Relaxed structures: CrZrN2

In CrZrN2, every Zr atom was replaced by Ti, Mo or Hf. Each began in the structure of CrZrN2, and the atoms and the lattice relaxed within its symmetry.

CrMoN2 (P4/mmm), spin-polarized, unstable to distortion according to a learned potential, relaxed in PBE (VASP) (doubtful):
{"group": "P4/mmm", "cell": {"a": 3.017, "c": 4.234}, "sites": [["Cr", "1c", 0.5, 0.5, 0], ["Mo", "1b", 0, 0, 0.5], ["N", "1a", 0, 0, 0], ["N", "1d", 0.5, 0.5, 0.5]]}

CrHfN2 (P4/mmm), spin-polarized, relaxed in r2SCAN (VASP):
{"group": "P4/mmm", "cell": {"a": 3.111, "c": 4.37}, "sites": [["Cr", "1c", 0.5, 0.5, 0], ["Hf", "1b", 0, 0, 0.5], ["N", "1a", 0, 0, 0], ["N", "1d", 0.5, 0.5, 0.5]]}

CrTiN2 (P4/mmm), held on the lattice of CrZrN2, spin-polarized, relaxed in PBE (VASP):
{"group": "P4/mmm", "cell": {"a": 3.145, "c": 4.406}, "sites": [["Cr", "1c", 0.5, 0.5, 0], ["N", "1a", 0, 0, 0], ["N", "1d", 0.5, 0.5, 0.5], ["Ti", "1b", 0, 0, 0.5]]}
